Computed properties of CoNi3O6 (R3)

This crystal was built from Ni2O3 (C2/c; itself made from V2O3 by substitution) by replacing 25% of the Ni by Co in an ordered pattern.

Method
PBE: plane-wave DFT, gave the structure
SevenNet-l3i5: machine-learned potential, relaxed for itself
r2SCAN: meta-GGA DFT, at the PBE geometry

Computing times, on virtual CPUs of a shared Intel Xeon (Granite Rapids) server
Method | k-points | One run
PBE | 8×8×8 | 2.3 min on 4 CPUs
r2SCAN | 8×8×8 | 5.1 min on 2 CPUs
HSE06 | 4×4×4 | 5.2 min on 2 CPUs
SevenNet-l3i5 | n/a | 1.1 s on 1 CPU
One run is the wall time to compute the 10-atom cell from scratch, at fixed geometry with those k-points, plus any analysis of its bands, orbitals and charges, which differs between methods.

Bulk CoNi3O6 was computed with parallel spins. At its relaxed geometry under PBE, one antiparallel start ends within 15 meV per magnetic atom, so the true order is left open.

Structure
The crystal is trigonal (R3). Its primitive cell in extended XYZ format, in Å:
10
Lattice="4.2208 -2.4369 0.0187 4.2208 2.4369 0.0187 -2.8334 0 4.4021" pbc="T T T"
O 3.532 -2.194 1.094
O 2.057 2.154 3.347
O 0.815 -0.435 3.341
O 4.768 0.471 1.1
O 2.237 0.505 1.088
O 3.415 -0.501 3.353
Co 0.685 1.218 4.251
Ni 3.507 1.218 2.463
Ni 4.924 -1.218 0.189
Ni 2.102 -1.218 1.971

Properties
Property | Method and value
Formation energy (eV/atom) | PBE gives −0.842
Spin moment per atom (μB) | PBE gives 0.30, r2SCAN gives 0.30
Volume per atom (Å³) | PBE gives 9.08, SevenNet-l3i5 gives 9.35
Bulk modulus (GPa) | SevenNet-l3i5 gives 183

It has no band gap in PBE, and the states at the Fermi level are mainly Ni d and O p.

Stability
At 0 K, SevenNet-l3i5 finds no imaginary vibration in a supercell of 80 atoms. Its PBE energy of mixing from Ni2O3 and Co2O3 in the R-3c structure is −9 meV/atom.